VPd7 (Fm-3m)

This crystal was modelled from VNi7 (Fm-3m) by replacing Ni by Pd.

The geometry is from r2SCAN (our DFT code, 500 eV cutoff) under symmetry constraints. Values from the hybrid HSE06 (our DFT code) and PBEsol (our DFT code) follow a separate relaxation.

Computing times, on virtual CPUs of a shared Intel Xeon server
Method | k-points | One run
r2SCAN (our DFT code) | 10×10×10 | 3 min on 1 CPU
PBEsol (our DFT code) | 10×10×10 | 1.8 min on 1 CPU
OFR2 (VASP) | 10×10×10 | not given
r2SCAN (our DFT code, second run) | 10×10×10 | 2.5 min on 1 CPU
HSE06 (our DFT code) | 8×8×8 | 88 s on 16 CPUs
HISS (our DFT code) | 8×8×8 | 1.7 min on 16 CPUs
PBEsol+DMFT (w2dynamics) | 12×12×12 | not given
One run is the wall time to compute the 8-atom cell from scratch, at fixed geometry with those k-points, plus any analysis of its bands, orbitals and charges, which differs between methods. DMFT's k-points and times are for primitive cells, which can have fewer atoms, and one run covers its bands and all the iterations of its loop.

r2SCAN tends to overstate a metal's moments. HSE06 tends to make a metal's bands too wide and its moments too large, so a GGA is often nearer to measurement. The density of states is a broadened average over interpolated bands, and can be 20% or more from the value at the Fermi level itself. Bulk VPd7 was computed with parallel spins. At its relaxed geometry under PBEsol, the lower of two antiparallel starts ends within 15 meV per magnetic atom, so the true order is left open. That test may not hold for r2SCAN, which finds much larger moments.

The crystal is cubic (Fm-3m). Its primitive cell in extended XYZ format, in Å:
8
Lattice="-2.7576 -2.7576 3.8999 -2.7576 2.7576 3.8999 -5.5153 0 0" pbc="T T T"
V 0 0 0
Pd -5.515 0 3.9
Pd -1.379 -1.379 1.95
Pd -4.136 -1.379 1.95
Pd -4.136 1.379 1.95
Pd -1.379 1.379 1.95
Pd -2.758 0 3.9
Pd -2.758 0 0

At 0 K, PBEsol finds no imaginary vibration at the zone centre.

Property | Method and value
Formation energy (eV/atom) | r2SCAN gives −0.145, HSE06 gives −0.248, PBEsol gives −0.120
Spin moment per atom (μB) | r2SCAN gives 0.19, HSE06 gives 0.13, PBEsol gives 0.15
Volume per atom (Å³) | r2SCAN gives 14.83, HSE06 gives 15.02, PBEsol gives 14.36
Bulk modulus (GPa) | r2SCAN gives 180, PBEsol gives 200
Density of states at E_F (states/eV per atom) | r2SCAN gives 1.25, HSE06 gives 0.55, PBEsol gives 1.45

It has no band gap in r2SCAN, and the states at the Fermi level are mainly Pd d. It has none in HSE06 or HISS either. Dynamical mean-field theory (PBEsol+DMFT in w2dynamics; U = 5.1 eV and J = 0.7 eV on Pd d; U = 4.9 eV and J = 0.64 eV on V d) describes the paramagnet at 600 K. Such results depend on U and J. The paramagnet is a metal whose quasiparticles are damped, so its mass enhancement is rough. It has a mass enhancement of 1.6 and unscreened d moments of up to 1.6 μB.